Relaxed structures: WSe2

The amount of Sb in WSe2 was varied, by putting it in place of one Se atom (site 4 of 4) in cells of 24 and 12 atoms. In each cell the atoms and the lattice relaxed.

Sb substituting for Se (site 4 of 4) in WSe2 (Pmn21), 6.25% Sb, relaxed in PBE+D3(BJ) (VASP):
24
Lattice="6.5838 0 0 3.2919 -5.9841 0.2816 -3.2919 0.5922 -12.4545" pbc="T T T"
W 0 -5.005 -12.036
W 3.292 -4.958 -12.022
Se 3.292 -1.268 -10.895
Sb 0 -1.222 -10.673
Se 1.637 -4.293 -10.263
Se 4.947 -4.293 -10.263
Se 1.638 -1.782 -7.931
Se 4.946 -1.782 -7.931
Se 3.292 -4.74 -7.276
Se 6.584 -4.748 -7.281
W 0 -2.367 -6.116
W 3.292 -2.375 -6.107
W 1.647 -0.089 -6.037
W 4.937 -0.089 -6.037
Se 1.644 -3.69 -4.582
Se 4.94 -3.69 -4.582
Se 0 -0.673 -4.215
Se 3.292 -0.674 -4.214
Se 3.292 -4.068 -1.622
Se 6.584 -4.053 -1.646
Se 1.669 -1.101 -1.182
Se 4.914 -1.101 -1.182
W 4.946 -3.373 0.138
W 8.221 -3.373 0.138

Sb substituting for Se (site 4 of 4) in WSe2 (Pmn21), 12.5% Sb, relaxed in PBE+D3(BJ) (VASP):
12
Lattice="3.3027 0 0 0 6.0695 -0.2874 0 -0.5829 12.3422" pbc="T T T"
W 0 0.476 0.118
Sb 0 4.255 1.426
Se 1.651 1.151 1.874
Se 1.651 3.655 4.189
Se 0 0.64 4.852
W 0 3.048 6.008
W 1.651 5.355 6.073
Se 1.651 1.709 7.512
Se 0 4.763 7.893
Se 0 1.38 10.387
Se 1.651 4.383 10.957
W 1.651 2.052 12.159
